Tetragonal VTiTaC3 from first principles

The starting structure is that of TaC (Fm-3m), with 1/3 of the Ta replaced by V and 1/3 of the Ta replaced by Ti in one ordered arrangement.

The geometry is from PBEsol (Quantum ESPRESSO, 50 Ry cutoff) under symmetry constraints. Values from the machine-learned potential PET-OMAD-S follow a separate relaxation.

Computing times, on virtual CPUs of a shared server
Method | k-points | One run
PBEsol (Quantum ESPRESSO) | 12×12×12 | 80 s on 8 CPUs
PET-OMAD-S | n/a | under 1 s on 1 CPU
One run is the wall time to compute the 6-atom cell from scratch, at fixed geometry with those k-points, plus any analysis of its bands, orbitals and charges, which differs between methods.

The density of states is a broadened average over interpolated bands, and can be 20% or more from the value at the Fermi level itself. The formation energy's elemental references include diamond-cubic C.

{"space_group": "I4mm (No. 107)", "abc_angstrom": [3.046, 3.046, 12.854], "angles": [90, 90, 90], "sites": [["C", "2a", 0, 0, 0.1626], ["C", "2a", 0, 0, 0.8351], ["C", "2a", 0, 0, 0.5019], ["Ti", "2a", 0, 0, 0.663], ["V", "2a", 0, 0, 0.0041], ["Ta", "2a", 0, 0, 0.3332]]}

Property | Method and value
Formation energy (eV/atom) | PBEsol gives −0.705, PET-OMAD-S gives −0.725
Volume per atom (Å³) | PBEsol gives 9.94, PET-OMAD-S gives 9.92
Bulk modulus (GPa) | PET-OMAD-S gives 279
Density of states at E_F (states/eV per atom) | PBEsol gives 0.43

It has no band gap in PBEsol.

At 0 K, PET-OMAD-S finds no imaginary vibration in a supercell of 24 atoms.